Relaxed structures: AgAl4

Biaxial strain was applied to AgAl4 in the (11-20) plane. Positive strain is tensile. The atoms and the rest of the lattice relaxed, so that the only stress is the imposed one.

AgAl4 (P-6m2), -2% biaxial strain in the (11-20) plane, relaxed in PBEsol (GPAW):
{"group": "Amm2", "cell": {"a": 22.238, "b": 2.945, "c": 4.898}, "sites": [["Ag", "4c", 0.0979, 0, 0.9934], ["Al", "2a", 0, 0, 0.3292], ["Al", "2b", 0.5, 0, 0.0055], ["Al", "4c", 0.1975, 0, 0.3307], ["Al", "4c", 0.2978, 0, 0.9991], ["Al", "4c", 0.3989, 0, 0.3427]]}

AgAl4 (P-6m2), -1% biaxial strain in the (11-20) plane, relaxed in PBEsol (GPAW):
{"group": "Amm2", "cell": {"a": 22.465, "b": 2.914, "c": 4.948}, "sites": [["Ag", "4c", 0.098, 0, 0.9963], ["Al", "2a", 0, 0, 0.3308], ["Al", "2b", 0.5, 0, 0.0039], ["Al", "4c", 0.1976, 0, 0.3314], ["Al", "4c", 0.2978, 0, 0.9995], ["Al", "4c", 0.399, 0, 0.3387]]}

AgAl4 (P-6m2), +1% biaxial strain in the (11-20) plane, relaxed in PBEsol (GPAW):
{"group": "Amm2", "cell": {"a": 22.919, "b": 2.841, "c": 5.048}, "sites": [["Ag", "4c", 0.0975, 0, 0.9924], ["Al", "2a", 0, 0, 0.6604], ["Al", "2b", 0.5, 0, 0.0079], ["Al", "4c", 0.1968, 0, 0.6621], ["Al", "4c", 0.2975, 0, 0.0024], ["Al", "4c", 0.3987, 0, 0.6755]]}

AgAl4 (P-6m2), +2% biaxial strain in the (11-20) plane, relaxed in PBEsol (GPAW):
{"group": "Amm2", "cell": {"a": 23.146, "b": 2.817, "c": 5.098}, "sites": [["Ag", "4c", 0.097, 0, 0.9826], ["Al", "2a", 0, 0, 0.6509], ["Al", "2b", 0.5, 0, 0.0182], ["Al", "4c", 0.1961, 0, 0.6567], ["Al", "4c", 0.2969, 0, 0.0079], ["Al", "4c", 0.3984, 0, 0.685]]}

AgAl4 (P-6m2), +2% biaxial strain in the (11-20) plane, other dimensions held, relaxed in PBEsol (GPAW):
{"group": "Amm2", "cell": {"a": 23.146, "b": 2.886, "c": 5.098}, "sites": [["Ag", "4c", 0.097, 0, 0.9918], ["Al", "2a", 0, 0, 0.6589], ["Al", "2b", 0.5, 0, 0.0089], ["Al", "4c", 0.1962, 0, 0.6609], ["Al", "4c", 0.2971, 0, 0.0034], ["Al", "4c", 0.3985, 0, 0.6766]]}
